VZr3Ti2N6 (P-3m1)

This crystal was built from HfZr3Ti2N6 (P-3m1; itself made from ZrN by substitution) by replacing Hf by V.

r2SCAN: meta-GGA DFT (our DFT code), gave the structure
HSE06: hybrid DFT (our DFT code), relaxed for itself
PBEsol: plane-wave DFT (our DFT code), relaxed for itself
PET-OMat-S: machine-learned potential, relaxed for itself

Computing times, on virtual CPUs of a shared AMD EPYC server
Method | k-points | One run
r2SCAN (our DFT code) | 11×11×2 | 32 s on 1 CPU
r2SCAN (VASP) | 11×11×2 | not given
PBEsol (our DFT code) | 11×11×2 | 21 s on 1 CPU
r2SCAN+SOC (our DFT code) | 11×11×2 | 91 s on 1 CPU
HSE06 (our DFT code) | 10×10×2 | 38 s on 4 CPUs
HSE12 (our DFT code) | 10×10×2 | 57 s on 4 CPUs
PET-OMat-S | n/a | under 1 s on 1 CPU
One run is the wall time to compute the 12-atom cell from scratch, at fixed geometry with those k-points, plus any analysis of its bands, orbitals and charges, which differs between methods.

HSE06 tends to make a metal's bands too wide and its moments too large, so a GGA is often nearer to measurement. The density of states is a broadened average over interpolated bands, and can be 20% or more from the value at the Fermi level itself.

Formation energy (eV/atom): r2SCAN gives −1.753, HSE06 gives −1.642, PBEsol gives −1.743, PET-OMat-S gives −1.618
Volume per atom (Å³): r2SCAN gives 10.64, HSE06 gives 10.46, PBEsol gives 10.40, PET-OMat-S gives 10.78
Bulk modulus (GPa): PBEsol gives 280, PET-OMat-S gives 242
Density of states within 0.4 eV of E_F (states/eV per atom): r2SCAN gives 0.48, HSE06 gives 0.36, PBEsol gives 0.48
Shear modulus (GPa): PBEsol gives 169, PET-OMat-S gives 132
Debye temperature from elasticity (K): PBEsol gives 759, PET-OMat-S gives 678

It has no band gap in r2SCAN, and the states at the Fermi level are mainly Ti d and V d. It has none in HSE06 or HSE12 either.

At 0 K, PBEsol finds an imaginary vibration in a supercell of 600 atoms, which may only come from too few k-points.

The crystal is trigonal (P-3m1). Its primitive cell in POSCAR format:
VZr3Ti2N6
1.0
3.1255 0 0
-1.5627 2.7067 0
0 0 15.0981
N Ti Zr V
6 2 3 1
Direct
0 0 0.2519
0.6667 0.3333 0.0754
0.3333 0.6667 0.9246
0 0 0.7481
0.6667 0.3333 0.5899
0.3333 0.6667 0.4101
0.3333 0.6667 0.6681
0.6667 0.3333 0.3319
0.3333 0.6667 0.1622
0.6667 0.3333 0.8378
0 0 0.5
0 0 0